Crystal record: LiTmV2O6 (C2/c)

The starting structure is that of AgTlV2O6 (C2/c), with Tl replaced by Tm, and Ag replaced by Li.

Method
VASP relaxed the atoms and the lattice in PBE+U, with PBE PAW potentials (Li_sv, O, V_pv, Tm_3), a 520 eV cutoff, Gaussian smearing of 0.05 eV, U = 3.25 eV on V d and 4×4×4 k-points along the computed cell's own vectors. r2SCAN was run once at that geometry, with no U, from the same starting spins. The spins are collinear and spin–orbit coupling is left out, so no moment has an orbital part. An atom's moment is the part within a sphere round it, so the atoms' moments needn't add up to the cell's. In a test, such moments on V to Ni lay typically 0.2 to 0.4 μB from measured ordered moments. In a test, a search of spin orders like the one below ended with antiparallel spins for three in four known antiferromagnets, and with parallel ones for seven in eight ferromagnets.

Computing times, on virtual CPUs of a shared Intel Xeon server
Method | k-points | Work | Runs | Total CPU time
PBE+U (VASP) | 4×4×4 | 1 cell of 20 atoms, relaxed | 5 | 2.5 h
r2SCAN (VASP) | 4×4×4 | 1 cell of 20 atoms, fixed geometry | 1 | 51 min
A total includes any relaxation, mostly from another method's geometry, and further runs for band edges, spin states, other properties or references, whose cells and meshes can differ.

The atoms moved far, or the cell changed much in shape, as it relaxed. So its bonds may not be those of the starting structure. The 4f electrons of Tm are frozen in the core, as in Tm³⁺, so no computed moment includes theirs. By Hund's rules the free ion has 7 μB, from spin and orbit together, and a crystal's field can lower that. The PBE+U formation energy is against the pure elements, each relaxed by the same method but with no U on V. It includes the fitted corrections of Wang et al. (2021) that the Materials Project uses: −0.687 eV for each O and −1.700 eV for each V. In a test on known compounds, such values lay typically 0.05 eV per atom from measured enthalpies, and over 0.18 in one case of ten. It doesn't show whether the crystal is stable against other compounds.

Structure
The crystal is monoclinic, C2/c (No. 15), with a = 10.151 Å, b = 8.409 Å, c = 5.266 Å, β = 93.9°. These and the sites are of the conventional cell, and the computed one has 20 atoms.

Element | Site | Position | Spin moment in PBE+U, without the 4f electrons of Tm (μB) | Spin moment in r2SCAN, without the 4f electrons of Tm (μB)
Li | 4e | 0, 0.0834, 1/4 | 0.00 | 0.00
O | 8f | 0.3664, 0.0290, 0.5410 | −0.01 | 0.00
O | 8f | 0.1406, 0.2144, 0.0864 | −0.02 | −0.01
O | 8f | 0.1151, 0.1224, 0.6107 | −0.05 | −0.06
V | 8f | 0.2408, 0.3878, 0.1818 | 1.04 | 1.01
Tm | 4e | 0, 0.6661, 1/4 | 0.01 | 0.01

Results
Net spin moment of the 20-atom cell, without the 4f electrons of Tm: PBE+U gives 4.00 μB, r2SCAN gives 3.99 μB
Formation energy: PBE+U gives −2.847 eV/atom
Volume: PBE+U gives 11.21 Å³ per atom

In PBE+U the state given has parallel spins, and a gap at the computed k-points. Its spins started with sizes of 3 μB on V. The crystal was first relaxed from a start with parallel spins, and two other patterns of signs were then tried at that geometry. The first state is the one given. The nearest other had antiparallel spins that don't cancel, with a net moment of 2.00 μB for this cell, and lay 3 meV per atom of V above it. So small a difference leaves the true order open. The relaxation kept the symmetry of the atoms and their starting spins. Any distortions of under 0.02 Å were then averaged out.